Relaxed structures: TiIr

A uniaxial stress strained TiIr along [110]. Positive strain is tensile. The atoms and the rest of the lattice relaxed, so that the only stress is the imposed one.

TiIr (P4/mmm), unstable to distortion according to a learned potential, relaxed in HSEsol (our DFT code):
{"group": "P4/mmm", "cell": {"a": 2.892, "c": 3.454}, "sites": [["Ir", "1d", 0.5, 0.5, 0.5], ["Ti", "1a", 0, 0, 0]]}

TiIr (P4/mmm), -1.6% uniaxial strain along [110], relaxed in r2SCAN (our DFT code):
{"group": "Cmmm", "cell": {"a": 4.063, "b": 4.162, "c": 3.503}, "sites": [["Ir", "2c", 0, 0.5, 0.5], ["Ti", "2a", 0, 0, 0]]}

TiIr (P4/mmm), -1.6% uniaxial strain along [110], relaxed in PBEsol (GPAW):
{"group": "Cmmm", "cell": {"a": 4.032, "b": 4.132, "c": 3.493}, "sites": [["Ir", "2c", 0, 0.5, 0.5], ["Ti", "2a", 0, 0, 0]]}

TiIr (P4/mmm), -1.6% uniaxial strain along [110], relaxed in r2SCAN+rVV10 (VASP):
{"group": "Cmmm", "cell": {"a": 4.062, "b": 4.16, "c": 3.497}, "sites": [["Ir", "2c", 0, 0.5, 0.5], ["Ti", "2a", 0, 0, 0]]}

TiIr (P4/mmm), -1.6% uniaxial strain along [110], relaxed in HSE06 (our DFT code):
{"group": "Cmmm", "cell": {"a": 4.049, "b": 4.149, "c": 3.499}, "sites": [["Ir", "2c", 0, 0.5, 0.5], ["Ti", "2a", 0, 0, 0]]}

TiIr (P4/mmm), -1.6% uniaxial strain along [110], relaxed in HSEsol (our DFT code):
{"group": "Cmmm", "cell": {"a": 4.024, "b": 4.121, "c": 3.472}, "sites": [["Ir", "2c", 0, 0.5, 0.5], ["Ti", "2a", 0, 0, 0]]}

TiIr (P4/mmm), -1.6% uniaxial strain along [110], relaxed in LDA (SIESTA):
{"group": "Cmmm", "cell": {"a": 4.02, "b": 4.118, "c": 3.443}, "sites": [["Ir", "2c", 0, 0.5, 0.5], ["Ti", "2a", 0, 0, 0]]}

TiIr (P4/mmm), -0.8% uniaxial strain along [110], relaxed in r2SCAN (our DFT code):
{"group": "Cmmm", "cell": {"a": 4.096, "b": 4.145, "c": 3.496}, "sites": [["Ir", "2c", 0, 0.5, 0.5], ["Ti", "2a", 0, 0, 0]]}

TiIr (P4/mmm), -0.8% uniaxial strain along [110], relaxed in PBEsol (GPAW):
{"group": "Cmmm", "cell": {"a": 4.065, "b": 4.115, "c": 3.486}, "sites": [["Ir", "2c", 0, 0.5, 0.5], ["Ti", "2a", 0, 0, 0]]}

TiIr (P4/mmm), -0.8% uniaxial strain along [110], relaxed in r2SCAN+rVV10 (VASP):
{"group": "Cmmm", "cell": {"a": 4.095, "b": 4.144, "c": 3.489}, "sites": [["Ir", "2c", 0, 0.5, 0.5], ["Ti", "2a", 0, 0, 0]]}

TiIr (P4/mmm), -0.8% uniaxial strain along [110], relaxed in HSE06 (our DFT code):
{"group": "Cmmm", "cell": {"a": 4.082, "b": 4.132, "c": 3.491}, "sites": [["Ir", "2c", 0, 0.5, 0.5], ["Ti", "2a", 0, 0, 0]]}

TiIr (P4/mmm), -0.8% uniaxial strain along [110], relaxed in HSEsol (our DFT code):
{"group": "Cmmm", "cell": {"a": 4.057, "b": 4.106, "c": 3.461}, "sites": [["Ir", "2c", 0, 0.5, 0.5], ["Ti", "2a", 0, 0, 0]]}

TiIr (P4/mmm), -0.8% uniaxial strain along [110], relaxed in LDA (SIESTA):
{"group": "Cmmm", "cell": {"a": 4.052, "b": 4.102, "c": 3.436}, "sites": [["Ir", "2c", 0, 0.5, 0.5], ["Ti", "2a", 0, 0, 0]]}

TiIr (P4/mmm), +0.8% uniaxial strain along [110], relaxed in r2SCAN (our DFT code):
{"group": "Cmmm", "cell": {"a": 4.114, "b": 4.162, "c": 3.481}, "sites": [["Ir", "2c", 0, 0.5, 0.5], ["Ti", "2a", 0, 0, 0]]}

TiIr (P4/mmm), +0.8% uniaxial strain along [110], relaxed in PBEsol (GPAW):
{"group": "Cmmm", "cell": {"a": 4.082, "b": 4.131, "c": 3.473}, "sites": [["Ir", "2c", 0, 0.5, 0.5], ["Ti", "2a", 0, 0, 0]]}

TiIr (P4/mmm), +0.8% uniaxial strain along [110], relaxed in r2SCAN+rVV10 (VASP):
{"group": "Cmmm", "cell": {"a": 4.113, "b": 4.161, "c": 3.474}, "sites": [["Ir", "2c", 0, 0.5, 0.5], ["Ti", "2a", 0, 0, 0]]}

TiIr (P4/mmm), +0.8% uniaxial strain along [110], relaxed in HSE06 (our DFT code):
{"group": "Cmmm", "cell": {"a": 4.098, "b": 4.148, "c": 3.477}, "sites": [["Ir", "2c", 0, 0.5, 0.5], ["Ti", "2a", 0, 0, 0]]}

TiIr (P4/mmm), +0.8% uniaxial strain along [110], relaxed in HSEsol (our DFT code):
{"group": "Cmmm", "cell": {"a": 4.073, "b": 4.122, "c": 3.447}, "sites": [["Ir", "2c", 0, 0.5, 0.5], ["Ti", "2a", 0, 0, 0]]}

TiIr (P4/mmm), +0.8% uniaxial strain along [110], relaxed in LDA (SIESTA):
{"group": "Cmmm", "cell": {"a": 4.068, "b": 4.118, "c": 3.423}, "sites": [["Ir", "2c", 0, 0.5, 0.5], ["Ti", "2a", 0, 0, 0]]}

TiIr (P4/mmm), +1.6% uniaxial strain along [110], relaxed in r2SCAN (our DFT code):
{"group": "Cmmm", "cell": {"a": 4.098, "b": 4.195, "c": 3.474}, "sites": [["Ir", "2c", 0, 0.5, 0.5], ["Ti", "2a", 0, 0, 0]]}

TiIr (P4/mmm), +1.6% uniaxial strain along [110], relaxed in PBEsol (GPAW):
{"group": "Cmmm", "cell": {"a": 4.067, "b": 4.164, "c": 3.466}, "sites": [["Ir", "2c", 0, 0.5, 0.5], ["Ti", "2a", 0, 0, 0]]}

TiIr (P4/mmm), +1.6% uniaxial strain along [110], relaxed in r2SCAN+rVV10 (VASP):
{"group": "Cmmm", "cell": {"a": 4.098, "b": 4.194, "c": 3.467}, "sites": [["Ir", "2c", 0, 0.5, 0.5], ["Ti", "2a", 0, 0, 0]]}

TiIr (P4/mmm), +1.6% uniaxial strain along [110], relaxed in HSE06 (our DFT code):
{"group": "Cmmm", "cell": {"a": 4.081, "b": 4.181, "c": 3.47}, "sites": [["Ir", "2c", 0, 0.5, 0.5], ["Ti", "2a", 0, 0, 0]]}

TiIr (P4/mmm), +1.6% uniaxial strain along [110], relaxed in HSEsol (our DFT code):
{"group": "Cmmm", "cell": {"a": 4.057, "b": 4.155, "c": 3.441}, "sites": [["Ir", "2c", 0, 0.5, 0.5], ["Ti", "2a", 0, 0, 0]]}

TiIr (P4/mmm), +1.6% uniaxial strain along [110], relaxed in LDA (SIESTA):
{"group": "Cmmm", "cell": {"a": 4.054, "b": 4.15, "c": 3.415}, "sites": [["Ir", "2c", 0, 0.5, 0.5], ["Ti", "2a", 0, 0, 0]]}

TiIr (P4/mmm), +1.6% uniaxial strain along [110], other dimensions held, relaxed in r2SCAN (our DFT code):
{"group": "Cmmm", "cell": {"a": 4.129, "b": 4.195, "c": 3.488}, "sites": [["Ir", "2c", 0, 0.5, 0.5], ["Ti", "2a", 0, 0, 0]]}

TiIr (P4/mmm), +1.6% uniaxial strain along [110], other dimensions held, relaxed in PBEsol (GPAW):
{"group": "Cmmm", "cell": {"a": 4.098, "b": 4.164, "c": 3.479}, "sites": [["Ir", "2c", 0, 0.5, 0.5], ["Ti", "2a", 0, 0, 0]]}

TiIr (P4/mmm), +1.6% uniaxial strain along [110], other dimensions held, relaxed in r2SCAN+rVV10 (VASP):
{"group": "Cmmm", "cell": {"a": 4.128, "b": 4.194, "c": 3.481}, "sites": [["Ir", "2c", 0, 0.5, 0.5], ["Ti", "2a", 0, 0, 0]]}

TiIr (P4/mmm), +1.6% uniaxial strain along [110], other dimensions held, relaxed in HSE06 (our DFT code):
{"group": "Cmmm", "cell": {"a": 4.115, "b": 4.181, "c": 3.484}, "sites": [["Ir", "2c", 0, 0.5, 0.5], ["Ti", "2a", 0, 0, 0]]}

TiIr (P4/mmm), +1.6% uniaxial strain along [110], other dimensions held, relaxed in HSEsol (our DFT code):
{"group": "Cmmm", "cell": {"a": 4.089, "b": 4.155, "c": 3.454}, "sites": [["Ir", "2c", 0, 0.5, 0.5], ["Ti", "2a", 0, 0, 0]]}

TiIr (P4/mmm), +1.6% uniaxial strain along [110], other dimensions held, relaxed in LDA (SIESTA):
{"group": "Cmmm", "cell": {"a": 4.085, "b": 4.15, "c": 3.43}, "sites": [["Ir", "2c", 0, 0.5, 0.5], ["Ti", "2a", 0, 0, 0]]}
